K6NbPSe8 (R3)

K6NbPSe8 was modelled from K3SbSe4 (R3c) by replacing 50% of the Sb by Nb in an ordered pattern, then replacing Sb by P.

Structure relaxed by r2SCAN in the program VASP. Relaxed separately: PBEsol (VASP) and the machine-learned potential PET-MAD-S 1.6.

Computing times, on virtual CPUs of a shared server
Method | k-points | One run
r2SCAN (VASP) | 4×4×4 | not given
r2SCAN (GPAW) | 4×4×4 | 6.5 min on 8 CPUs
PBEsol (VASP) | 4×4×4 | not given
PET-MAD-S 1.6 | n/a | under 1 s on 1 CPU
One run is the wall time to compute the 16-atom cell from scratch, at fixed geometry with those k-points, plus any analysis of its bands, orbitals and charges, which differs between methods.

The formation energy's elemental references include orthorhombic P.

Trigonal, R3 (No. 146, hexagonal axes), with a = 11.625 Å, c = 13.042 Å
K 9b (0.1154, 0.3227, 0.3243), 9b (0.3445, 0.2227, 0.1581)
Se 9b (0.0821, 0.2247, 0.0634), 3a (0, 0, 0.3336), 9b (0.1278, 0.2079, 0.5590), 3a (0, 0, 0.8216)
Nb 3a (0, 0, 0.0046)
P 3a (0, 0, 0.5029)

P has 4 Se at 2.21 to 2.23 Å.

Property | r2SCAN | PBEsol | PET-MAD-S 1.6
Band gap (eV) | 2.24 | 1.85 | n/a
Formation energy (eV/atom) | −1.172 | −0.952 | −1.186
Volume per atom (Å³) | 31.80 | 30.72 | 31.91
Bulk modulus (GPa) | n/a | n/a | 17
Harmonic-mean electron mass (m_e) | n/a | 0.477 | n/a
Harmonic-mean hole mass (m_e) | 1.33 | 1.20 | n/a

In r2SCAN the gap is direct; the valence edge is mainly Se p; the conduction edge is mainly Nb d.

At 0 K, PET-MAD-S 1.6 finds no imaginary vibration at the zone centre.